Trigonal Co5Ni2Si2Ge2 from first principles

The starting structure is that of Co7Ge4 (P-6m2), with 2/7 of the Co replaced by Ni and 1/2 of the Ge replaced by Si in one ordered arrangement.

The geometry is from PBEsol (VASP, 500 eV cutoff) under symmetry constraints. Values from the machine-learned potential MACE-MPA-0 follow a separate relaxation.

Computing times, on virtual CPUs of a shared Intel Xeon server
Method | k-points | One run
PBEsol (VASP) | 10×10×4 | 5.7 min on 8 CPUs
MACE-MPA-0 | n/a | under 1 s on 1 CPU
One run is the wall time to compute the 11-atom cell from scratch, at fixed geometry with those k-points, plus any analysis of its bands, orbitals and charges, which differs between methods.

A machine-learned potential finds that this structure, once disturbed, distorts and gains at least 6 meV per atom. The density of states is a broadened average over interpolated bands, and can be 20% or more from the value at the Fermi level itself. The spins were started parallel, and another order may lie lower. The k-mesh alone can make changes of about 3% in the density of states, so its trend here is hardly resolved.

The crystal is trigonal (P3m1). Its primitive cell in extended XYZ format, in Å:
11
Lattice="1.9242 0 3.3327 1.9242 0 -3.3327 0 9.7173 0" pbc="T T T"
Si 1.924 7.488 1.111
Si 1.924 2.543 1.111
Co 0 8.478 0
Co 0 3.613 0
Co 1.924 5.064 1.111
Co 1.924 7.195 -1.111
Co 1.924 2.293 -1.111
Ni 0 1.175 0
Ni 0 6.109 0
Ge 1.924 9.641 -1.111
Ge 1.924 4.705 -1.111

At 0 K, MACE-MPA-0 finds it unstable, with imaginary vibration in a supercell of 44 atoms (down to 26i cm⁻¹).

Property | PBEsol | MACE-MPA-0
Formation energy (eV/atom) | −0.357 | −0.298
Spin moment per atom (μB) | 0.03 | n/a
Volume per atom (Å³) | 11.33 | 11.84
Bulk modulus (GPa) | n/a | 181
Density of states within 0.4 eV of E_F (states/eV per atom) | 0.93 | n/a

It has no band gap in PBEsol, and the states at the Fermi level are mainly Co d and Ni d.